GeHfSiO6 (P1)

This crystal was built from GeSi2O6 (C2; itself made from SiO2 by substitution) by replacing 50% of the Si by Hf in an ordered pattern.

The geometry is from PBEsol (VASP, 520 eV cutoff). Single-point runs followed with the hybrid HSE06 (VASP) and r2SCAN (VASP).

Computing times, on virtual CPUs of a shared server
Method | k-points | One run
PBEsol (VASP) | 6×6×5 | 4.5 min on 1 CPU
r2SCAN (VASP) | 6×6×5 | 3.8 min on 4 CPUs
HSE06 (VASP) | 3×3×3 | 3.1 min on 6 CPUs
One run is the wall time to compute the 9-atom cell from scratch, at fixed geometry with those k-points, plus any analysis of its bands, orbitals and charges, which differs between methods.

Property | Method and value
Band gap (eV) | PBEsol gives 4.45, HSE06 gives 6.31, r2SCAN gives 5.11
Formation energy (eV/atom) | PBEsol gives −2.639
Volume per atom (Å³) | PBEsol gives 15.88
Harmonic-mean electron mass (m_e) | PBEsol gives 0.582

In PBEsol the gap is indirect; the valence edge is mainly O p. The machine-learned potential MACE-MPA-0 has no result, as it relaxes the crystal to another structure.

The crystal is triclinic (P1). Its primitive cell in extended XYZ format, in Å:
9
Lattice="0.1408 -3.0808 4.6746 0.0256 2.4215 4.3014 -5.82 0.1285 -0.0389" pbc="T T T"
O -4.41 -0.772 3.909
O -5.737 -0.443 1.621
O -2.11 0.877 3.385
O -5.405 -0.456 6.958
O -1.846 -1.455 5.016
O -3.274 0.833 5.95
Hf -0.937 1.068 1.875
Si -4.736 -1.431 2.437
Ge -2.891 -0.151 4.54

Hf has 4 O at 1.92 to 1.94 Å; Si has 4 O at 1.62 to 1.65 Å; Ge has 4 O at 1.73 to 1.76 Å.